Sc3B5AsP7 (Pm)

Sc3B5AsP7 was derived from Al3B5N8 (Pm; itself made from BN by substitution) by replacing N by As, then replacing Al by Sc, then replacing 87.5% of the As by P in an ordered pattern.

PBEsol: plane-wave DFT, gave the structure
PET-OMat-S: machine-learned potential, relaxed for itself

Computing times, on virtual CPUs of a shared Intel Xeon (Granite Rapids) server
Method | k-points | One run
PBEsol | 6×10×2 | 3.6 min on 1 CPU
r2SCAN | 6×10×2 | 2.4 min on 1 CPU
PET-OMat-S | n/a | under 1 s on 1 CPU
One run is the wall time to compute the 16-atom cell from scratch, at fixed geometry with those k-points, plus any analysis of its bands, orbitals and charges, which differs between methods.

The density of states is a broadened average over interpolated bands, and can be 20% or more from the value at the Fermi level itself. The formation energy's elemental references include orthorhombic P.

The crystal is monoclinic (Pm). Its primitive cell in extended XYZ format, in Å:
16
Lattice="5.4152 0 0.7896 0 3.2551 0 -4.0057 0 12.9421" pbc="T T T"
B 0.37 0 5.092
B -2.319 0 8.946
B 2.201 1.628 1.554
B -2.672 1.628 11.705
B 0.377 1.628 9.122
P 0.443 1.628 0.507
P 1.833 0 6.283
P -1.368 1.628 8.436
P -3.271 0 10.729
P 2.903 0 2.458
P -0.497 1.628 4.504
P -0.895 1.628 12.732
As 1.413 0 8.607
Sc 0.152 0 2.427
Sc -0.571 0 10.764
Sc 2.345 1.628 4.409

Method | Formation energy (eV/atom) | Volume per atom (Å³) | Bulk modulus (GPa) | Density of states within 0.4 eV of E_F (states/eV per atom)
PBEsol | −0.391 | 14.90 | n/a | 0.27
PET-OMat-S | −0.351 | 15.71 | 57 | n/a

It has no band gap in PBEsol, and the states at the Fermi level are mainly P p and Sc d.

At 0 K, PET-OMat-S finds no imaginary vibration in a supercell of 32 atoms. Its PBEsol energy of mixing from Sc3B5As8 and Sc3B5P8 in the Pm structure is +29 meV/atom.